Relaxed structures: ZrTi3O8

In ZrTi3O8, every O atom was replaced by S or Se. Each began in the structure of ZrTi3O8, and the atoms and the lattice relaxed within its symmetry.

ZrTi3O8 (P-4m2), relaxed in LDA (CP2K):
{"group": "P-4m2", "cell": {"a": 3.795, "c": 9.771}, "sites": [["O", "2e", 0, 0, 0.3005], ["O", "2f", 0.5, 0.5, 0.2225], ["O", "2g", 0, 0.5, 0.0623], ["O", "2g", 0, 0.5, 0.4626], ["Ti", "1d", 0, 0, 0.5], ["Ti", "2g", 0, 0.5, 0.264], ["Zr", "1b", 0.5, 0.5, 0]]}

ZrTi3S8 (P-4m2), unstable to distortion according to a learned potential, relaxed in PBEsol (VASP):
{"group": "P-4m2", "cell": {"a": 4.859, "c": 10.192}, "sites": [["S", "2e", 0, 0, 0.2682], ["S", "2f", 0.5, 0.5, 0.2497], ["S", "2g", 0, 0.5, 0.0249], ["S", "2g", 0, 0.5, 0.4913], ["Ti", "1d", 0, 0, 0.5], ["Ti", "2g", 0, 0.5, 0.2604], ["Zr", "1b", 0.5, 0.5, 0]]}

ZrTi3S8 (P-4m2), unstable to distortion according to a learned potential, relaxed in LDA (CP2K):
{"group": "P-4m2", "cell": {"a": 4.814, "c": 9.913}, "sites": [["S", "2e", 0, 0, 0.2634], ["S", "2f", 0.5, 0.5, 0.2542], ["S", "2g", 0, 0.5, 0.0186], ["S", "2g", 0, 0.5, 0.4951], ["Ti", "1d", 0, 0, 0.5], ["Ti", "2g", 0, 0.5, 0.2591], ["Zr", "1b", 0.5, 0.5, 0]]}

ZrTi3Se8 (P-4m2), unstable to distortion according to a learned potential, relaxed in LDA (CP2K):
{"group": "P-4m2", "cell": {"a": 5.068, "c": 10.16}, "sites": [["Se", "2e", 0, 0, 0.2555], ["Se", "2f", 0.5, 0.5, 0.2604], ["Se", "2g", 0, 0.5, 0.0072], ["Se", "2g", 0, 0.5, 0.5008], ["Ti", "1d", 0, 0, 0.5], ["Ti", "2g", 0, 0.5, 0.2562], ["Zr", "1b", 0.5, 0.5, 0]]}
